Relaxed structures: ZrNb2MoB4

In ZrNb2MoB4, a fraction x of the Zr atoms was replaced by Hf. Every composition used one cell of 16 atoms with 2 of these sites, and the atoms and the lattice relaxed.

ZrNb2MoB4 (C2/m), relaxed in r2SCAN (VASP):
{"group": "C2/m", "cell": {"a": 5.667, "b": 3.274, "c": 10.892, "beta": 100.0}, "sites": [["B", "4i", 0.1204, 0.5, 0.8612], ["B", "4i", 0.128, 0, 0.3842], ["Mo", "2d", 0, 0.5, 0.5], ["Nb", "4i", 0.2464, 0, 0.7391], ["Zr", "2a", 0, 0, 0]]}

ZrNb2MoB4 (C2/m), relaxed in PBEsol (VASP):
{"group": "C2/m", "cell": {"a": 5.62, "b": 3.246, "c": 10.828, "beta": 99.94}, "sites": [["B", "4i", 0.1206, 0.5, 0.8616], ["B", "4i", 0.128, 0, 0.3841], ["Mo", "2d", 0, 0.5, 0.5], ["Nb", "4i", 0.2464, 0, 0.7389], ["Zr", "2a", 0, 0, 0]]}

HfZrNb4Mo2B8 (P2/m), relaxed in PBEsol (VASP):
{"group": "P2/m", "cell": {"a": 5.611, "b": 3.241, "c": 10.804, "beta": 99.95}, "sites": [["B", "2m", 0.1279, 0, 0.3838], ["B", "2m", 0.3779, 0, 0.1375], ["B", "2n", 0.12, 0.5, 0.8632], ["B", "2n", 0.3721, 0.5, 0.6164], ["Hf", "1a", 0, 0, 0], ["Mo", "1f", 0, 0.5, 0.5], ["Mo", "1g", 0.5, 0, 0.5], ["Nb", "2m", 0.2465, 0, 0.7401], ["Nb", "2n", 0.253, 0.5, 0.2603], ["Zr", "1e", 0.5, 0.5, 0]]}

HfNb2MoB4 (C2/m), relaxed in r2SCAN (VASP):
{"group": "C2/m", "cell": {"a": 5.647, "b": 3.262, "c": 10.829, "beta": 100.03}, "sites": [["B", "4i", 0.1214, 0.5, 0.8641], ["B", "4i", 0.1278, 0, 0.3834], ["Hf", "2a", 0, 0, 0], ["Mo", "2d", 0, 0.5, 0.5], ["Nb", "4i", 0.2472, 0, 0.7414]]}

HfNb2MoB4 (C2/m), relaxed in PBEsol (VASP):
{"group": "C2/m", "cell": {"a": 5.602, "b": 3.236, "c": 10.779, "beta": 99.96}, "sites": [["B", "4i", 0.1214, 0.5, 0.8641], ["B", "4i", 0.1277, 0, 0.3834], ["Hf", "2a", 0, 0, 0], ["Mo", "2d", 0, 0.5, 0.5], ["Nb", "4i", 0.2471, 0, 0.7409]]}
